Relaxed structures: Sn2S2SeTe

In Sn2S2SeTe, one Sn atom in 8 (next to 3 S and 3 Se) was replaced by Al or In. All runs used one cell of 24 atoms, in which the atoms and the lattice relaxed.

Al substituting for Sn (next to 3 S and 3 Se) in Sn2S2SeTe (P3m1), 1 in 8, relaxed in PBE+D3(BJ) (VASP):
{"group": "P3m1", "cell": {"a": 7.512, "c": 11.876}, "sites": [["Al", "1a", 0, 0, 0.371], ["S", "1a", 0, 0, 0.7342], ["S", "1c", "2/3", "1/3", 0.251], ["S", "3d", 0.1607, 0.3214, 0.2573], ["S", "3d", 0.5006, 0.0012, 0.734], ["Se", "1b", "1/3", "2/3", 0.511], ["Se", "3d", 0.3172, 0.1586, 0.5039], ["Sn", "1c", "2/3", "1/3", 0.8569], ["Sn", "3d", 0.167, 0.334, 0.8556], ["Sn", "3d", 0.5004, 0.0007, 0.3765], ["Te", "1b", "1/3", "2/3", 0.0228], ["Te", "3d", 0.3314, 0.1657, 0.0238]]}

In substituting for Sn (next to 3 S and 3 Se) in Sn2S2SeTe (P3m1), 1 in 8, relaxed in PBE+D3(BJ) (VASP):
{"group": "P3m1", "cell": {"a": 7.599, "c": 11.816}, "sites": [["In", "1a", 0, 0, 0.3717], ["S", "1a", 0, 0, 0.7342], ["S", "1c", "2/3", "1/3", 0.2515], ["S", "3d", 0.171, 0.3421, 0.2524], ["S", "3d", 0.5011, 0.0022, 0.7341], ["Se", "1b", "1/3", "2/3", 0.5131], ["Se", "3d", 0.3348, 0.1674, 0.5093], ["Sn", "1c", "2/3", "1/3", 0.8572], ["Sn", "3d", 0.0003, 0.5002, 0.3768], ["Sn", "3d", 0.1672, 0.3343, 0.8553], ["Te", "1b", "1/3", "2/3", 0.0211], ["Te", "3d", 0.3311, 0.1656, 0.0225]]}
